Crystal record: Na2Mn2O3F2 (C2/m)

The starting structure is that of K2Al2O3F2 (C2/m), with Al replaced by Mn, and K replaced by Na.

Method
VASP relaxed the atoms and the lattice in PBE+U, with PBE PAW potentials (O, F, Na_pv, Mn_pv), a 520 eV cutoff, Gaussian smearing of 0.05 eV, U = 3.9 eV on Mn d and 3×3×4 k-points along the computed cell's own vectors. r2SCAN was run once at that geometry, with no U, from the same starting spins. The spins are collinear and spin–orbit coupling is left out, so no moment has an orbital part. An atom's moment is the part within a sphere round it, so the atoms' moments needn't add up to the cell's. In a test, such moments on V to Ni lay typically 0.2 to 0.4 μB from measured ordered moments. In a test, a search of spin orders like the one below ended with antiparallel spins for three in four known antiferromagnets, and with parallel ones for seven in eight ferromagnets.

Computing times, on virtual CPUs of a shared server
Method | k-points | Work | Runs | Total CPU time
PBE+U (VASP) | 3×3×4 | 1 cell of 18 atoms, relaxed | 9 | 3.6 h
r2SCAN (VASP) | 3×3×4 | 1 cell of 18 atoms, fixed geometry | 1 | 55 min
A total includes any relaxation, mostly from another method's geometry, and further runs for band edges, spin states, other properties or references, whose cells and meshes can differ.

A machine-learned potential finds that the relaxed structure, once disturbed, distorts and gains about 90 meV per atom or more. In a metal, r2SCAN tends to overstate moments. The PBE+U formation energy is against the pure elements, each relaxed by the same method but with no U on Mn. It includes the fitted corrections of Wang et al. (2021) that the Materials Project uses: −0.687 eV for each O, −0.462 eV for each F and −1.668 eV for each Mn. In a test on known compounds, such values lay typically 0.05 eV per atom from measured enthalpies, and over 0.18 in one case of ten. It doesn't show whether the crystal is stable against other compounds.

Structure
The crystal is monoclinic, C2/m (No. 12), with a = 12.069 Å, b = 8.288 Å, c = 5.820 Å, β = 91.0°. These and the sites are of the conventional cell, and the computed one has 18 atoms.

Element | Site | Position | Spin moment in PBE+U (μB) | Spin moment in r2SCAN (μB)
O | 4e | 1/4, 1/4, 0 | −0.15 | −0.04
O | 4i | 0.1085, 0, 0.2640 | −0.13 | −0.02
O | 4g | 0, 0.3060, 0 | −0.10 | 0.00
F | 8j | 0.1388, 0.3316, 0.4579 | 0.04 | 0.06
Na | 4i | 0.2116, 0, 0.6136 | 0.00 | 0.00
Na | 4i | 0.4249, 0, 0.2640 | 0.00 | 0.00
Mn | 8j | 0.1211, 0.2106, 0.1583 | 3.99 | 3.78

Results
Net spin moment of the 18-atom cell: PBE+U gives 16.00 μB, r2SCAN gives 16.00 μB
Formation energy: PBE+U gives −2.144 eV/atom
Volume: PBE+U gives 16.17 Å³ per atom

In PBE+U the state given has parallel spins, and no gap or one of under 0.1 eV. Its spins started with sizes of 5 μB on Mn. The crystal was first relaxed from a start with parallel spins, and two other patterns of signs were then tried at that geometry. The first state is the one given. The nearest other had antiparallel spins that cancel, and lay 121 meV per atom of Mn above it. An order that wasn't tried may lie lower. The relaxation kept the symmetry of the atoms and their starting spins. Any distortions of under 0.02 Å were then averaged out.